Relaxed structures: Mn3Cu4Ge2

Films of Mn3Cu4Ge2 with (10-10) faces were cut to different thicknesses. Each has the bulk's composition, and bare surfaces. Indices refer to the conventional cell of the ordered crystal (P-62m). The in-plane lattice was held at the bulk's, and all atoms relaxed.

The (10-10) surface of Mn3Cu4Ge2 (P-62m), 6.0 Å film, spin-polarized, relaxed in r2SCAN:
9
Lattice="6.9979 0 0 0 2.816 0 0 0 17.3821" pbc="T T F"
Ge 6.983 1.408 6.506
Mn 2.207 0 6.568
Cu 4.536 1.408 6.939
Cu 3.518 0 8.691
Mn 6.133 0 8.691
Cu 1.386 1.408 8.691
Cu 4.536 1.408 10.443
Mn 2.207 0 10.815
Ge 6.983 1.408 10.876

The (10-10) surface of Mn3Cu4Ge2 (P-62m), 6.0 Å film, spin-polarized, relaxed in PBEsol:
9
Lattice="6.9023 0 0 0 2.7097 0 0 0 17.3821" pbc="T T F"
Mn 2.172 0 6.597
Ge 0.005 1.355 6.643
Cu 4.465 1.355 6.92
Cu 3.47 0 8.691
Mn 6.015 0 8.691
Cu 1.389 1.355 8.691
Cu 4.465 1.355 10.462
Ge 0.005 1.355 10.739
Mn 2.172 0 10.786

The (10-10) surface of Mn3Cu4Ge2 (P-62m), 12.0 Å film, spin-polarized, relaxed in r2SCAN:
18
Lattice="6.9979 0 0 0 2.816 0 0 0 23.3632" pbc="T T F"
Mn 2.201 0 6.531
Ge 6.989 1.408 6.493
Cu 4.514 1.408 6.905
Mn 6.093 0 8.595
Cu 3.498 0 8.667
Cu 1.404 1.408 8.665
Cu 4.552 1.408 10.404
Ge 0.007 1.408 10.688
Mn 2.233 0 10.865
Mn 5.732 0 12.498
Ge 3.506 1.408 12.675
Cu 1.053 1.408 12.959
Cu 6.997 0 14.696
Cu 4.903 1.408 14.698
Mn 2.594 0 14.768
Cu 1.015 1.408 16.458
Mn 5.7 0 16.832
Ge 3.49 1.408 16.871

The (10-10) surface of Mn3Cu4Ge2 (P-62m), 12.0 Å film, spin-polarized, relaxed in PBEsol:
18
Lattice="6.9023 0 0 0 2.7097 0 0 0 23.3632" pbc="T T F"
Mn 2.165 0 6.616
Ge 0.013 1.355 6.615
Cu 4.452 1.355 6.926
Mn 5.997 0 8.635
Cu 3.459 0 8.706
Cu 1.393 1.355 8.73
Cu 4.486 1.355 10.448
Ge 6.899 1.355 10.689
Mn 2.197 0 10.886
Mn 5.648 0 12.477
Ge 3.448 1.355 12.674
Cu 1.035 1.355 12.915
Cu 4.844 1.355 14.634
Cu 0.008 0 14.657
Mn 2.546 0 14.728
Cu 1.001 1.355 16.438
Mn 5.616 0 16.747
Ge 3.464 1.355 16.748

The (10-10) surface of Mn3Cu4Ge2 (P-62m), 17.9 Å film, spin-polarized, relaxed in r2SCAN:
27
Lattice="6.9979 0 0 0 2.816 0 0 0 29.3443" pbc="T T F"
Mn 2.197 0 6.497
Ge 6.983 1.408 6.458
Cu 4.508 1.408 6.872
Cu 3.491 0 8.634
Mn 6.083 0 8.557
Cu 1.398 1.408 8.629
Cu 4.542 1.408 10.376
Ge 6.994 1.408 10.641
Mn 2.222 0 10.833
Mn 5.738 0 12.467
Ge 3.518 1.408 12.643
Cu 1.044 1.408 12.904
Cu 0.009 0 14.672
Mn 2.57 0 14.672
Cu 4.952 1.408 14.672
Cu 1.044 1.408 16.441
Ge 3.518 1.408 16.701
Mn 5.738 0 16.878
Mn 2.222 0 18.512
Ge 6.994 1.408 18.704
Cu 4.542 1.408 18.969
Cu 3.491 0 20.711
Cu 1.398 1.408 20.716
Mn 6.083 0 20.787
Cu 4.508 1.408 22.472
Mn 2.197 0 22.848
Ge 6.983 1.408 22.887

The (10-10) surface of Mn3Cu4Ge2 (P-62m), 17.9 Å film, spin-polarized, relaxed in PBEsol:
27
Lattice="6.9023 0 0 0 2.7097 0 0 0 29.3443" pbc="T T F"
Mn 2.16 0 6.613
Ge 0.01 1.355 6.614
Cu 4.449 1.355 6.923
Mn 5.993 0 8.633
Cu 3.455 0 8.703
Cu 1.389 1.355 8.728
Cu 4.482 1.355 10.446
Ge 6.893 1.355 10.685
Mn 2.192 0 10.885
Mn 5.647 0 12.482
Ge 3.462 1.355 12.672
Cu 1.027 1.355 12.909
Cu 0.006 0 14.672
Mn 2.536 0 14.672
Cu 4.871 1.355 14.672
Cu 1.027 1.355 16.435
Ge 3.462 1.355 16.672
Mn 5.647 0 16.862
Mn 2.192 0 18.459
Ge 6.893 1.355 18.659
Cu 4.482 1.355 18.898
Cu 3.455 0 20.642
Cu 1.389 1.355 20.616
Mn 5.993 0 20.712
Cu 4.449 1.355 22.422
Mn 2.16 0 22.732
Ge 0.01 1.355 22.73
